Monoclinic CaHfH6 from first principles

CaHfH6 was built from SrHfH6 (C2/m; itself made from LaH3 by substitution) by replacing Sr by Ca.

How was it computed?
GPAW relaxed the cell in LDA, with GPAW's LDA PAW data sets, plane waves to 550 eV, Gaussian smearing of 0.1 eV. A copy was also relaxed with the machine-learned potential PET-MAD-S 1.6.

Computing times, on virtual CPUs of a shared server
Method | k-points | One run
LDA (GPAW) | 14×14×7 | 3.5 min on 2 CPUs
PET-MAD-S 1.6 | n/a | under 1 s on 1 CPU
One run is the wall time to compute the 8-atom cell from scratch, at fixed geometry with those k-points, plus any analysis of its bands, orbitals and charges, which differs between methods.

A machine-learned potential finds that this structure, once disturbed, distorts and gains at least 58 meV per atom. The density of states is a broadened average over interpolated bands, and can be 20% or more from the value at the Fermi level itself. The orbitals' densities at the program's own Fermi level add up to more than the LDA density of states. Two such values in three are over 10% too low, and some by half.

What does the calculation predict?
Property | Method and value
Formation energy (eV/atom) | LDA gives −0.556, PET-MAD-S 1.6 gives −0.365
Volume per atom (Å³) | LDA gives 7.41, PET-MAD-S 1.6 gives 8.16
Density of states at E_F (states/eV per atom) | LDA gives 0.04

It has no band gap in LDA, and the states at the Fermi level are mainly Hf d and H s.

What is known of its stability?
At 0 K, PET-MAD-S 1.6 finds it unstable against strain.

Where are the atoms?
The crystal is monoclinic (C2/m). Its primitive cell in POSCAR format:
CaHfH6
1.0
3.2093 -1.6169 0.0007
3.2093 1.6169 0.0007
-2.9008 0 5.7147
H Ca Hf
6 1 1
Direct
0.8518 0.8518 0.6121
0.6058 0.6058 0.8453
0.1783 0.1783 0.7078
0.3942 0.3942 0.1547
0.1482 0.1482 0.3879
0.8217 0.8217 0.2922
0 0 0
0.5 0.5 0.5